Relaxed structures: H4FeNBr3

In H4FeNBr3, every Fe atom was replaced by Cr, Mn, Co or Ni. Each began in the structure of H4FeNBr3, and the atoms and the lattice relaxed within its symmetry.

H4FeNBr3 (P63), spin-polarized, relaxed in r2SCAN (VASP):
{"group": "P6_3", "cell": {"a": 7.51, "c": 6.27}, "sites": [["Br", "6c", 0.1136, 0.3205, 0.5422], ["Fe", "2a", 0, 0, 0.2897], ["H", "2b", "1/3", "2/3", 0.8214], ["H", "6c", 0.205, 0.6711, 0.0364], ["N", "2b", "1/3", "2/3", 0.985]]}

H4FeNBr3 (P63), spin-polarized, relaxed in PBEsol (VASP):
{"group": "P6_3", "cell": {"a": 7.42, "c": 6.041}, "sites": [["Br", "6c", 0.1117, 0.3214, 0.5398], ["Fe", "2a", 0, 0, 0.288], ["H", "2b", "1/3", "2/3", 0.8157], ["H", "6c", 0.202, 0.6721, 0.0404], ["N", "2b", "1/3", "2/3", 0.9873]]}

H4CrNBr3 (P63), spin-polarized, unstable to distortion according to a learned potential, relaxed in PBEsol (VASP):
{"group": "P6_3", "cell": {"a": 7.326, "c": 6.358}, "sites": [["Br", "6c", 0.1179, 0.3234, 0.5451], ["Cr", "2a", 0, 0, 0.2943], ["H", "2b", "1/3", "2/3", 0.8196], ["H", "6c", 0.1991, 0.67, 0.0333], ["N", "2b", "1/3", "2/3", 0.9827]]}

H4MnNBr3 (P63), spin-polarized, not the ground state, relaxed in PBEsol (VASP):
{"group": "P6_3", "cell": {"a": 7.458, "c": 6.514}, "sites": [["Br", "6c", 0.102, 0.3184, 0.5595], ["H", "2b", "1/3", "2/3", 0.8118], ["H", "6c", 0.2029, 0.6725, 0.021], ["Mn", "2a", 0, 0, 0.3074], ["N", "2b", "1/3", "2/3", 0.9709]]}

H4CoNBr3 (P63), spin-polarized, relaxed in PBEsol (VASP):
{"group": "P6_3", "cell": {"a": 7.309, "c": 6.093}, "sites": [["Br", "6c", 0.1147, 0.3159, 0.5425], ["Co", "2a", 0, 0, 0.291], ["H", "2b", "1/3", "2/3", 0.815], ["H", "6c", 0.2001, 0.6728, 0.0377], ["N", "2b", "1/3", "2/3", 0.9852]]}

H4NiNBr3 (P63), spin-polarized, relaxed in PBEsol (VASP):
{"group": "P6_3", "cell": {"a": 7.258, "c": 6.211}, "sites": [["Br", "6c", 0.1137, 0.3107, 0.5475], ["H", "2b", "1/3", "2/3", 0.8142], ["H", "6c", 0.2, 0.6744, 0.0327], ["N", "2b", "1/3", "2/3", 0.9811], ["Ni", "2a", 0, 0, 0.2959]]}

H4MnNBr3 (P63), held on the lattice of H4FeNBr3, spin-polarized, relaxed in r2SCAN (VASP):
{"group": "P6_3", "cell": {"a": 7.503, "c": 6.266}, "sites": [["Br", "6c", 0.1174, 0.3284, 0.5369], ["H", "2b", "1/3", "2/3", 0.8254], ["H", "6c", 0.2034, 0.6681, 0.0403], ["Mn", "2a", 0, 0, 0.2857], ["N", "2b", "1/3", "2/3", 0.989]]}

H4MnNBr3 (P63), held on the lattice of H4FeNBr3, spin-polarized, relaxed in PBEsol (VASP):
{"group": "P6_3", "cell": {"a": 7.42, "c": 6.049}, "sites": [["Br", "6c", 0.1152, 0.3305, 0.5358], ["H", "2b", "1/3", "2/3", 0.819], ["H", "6c", 0.2007, 0.6696, 0.0435], ["Mn", "2a", 0, 0, 0.2844], ["N", "2b", "1/3", "2/3", 0.9904]]}
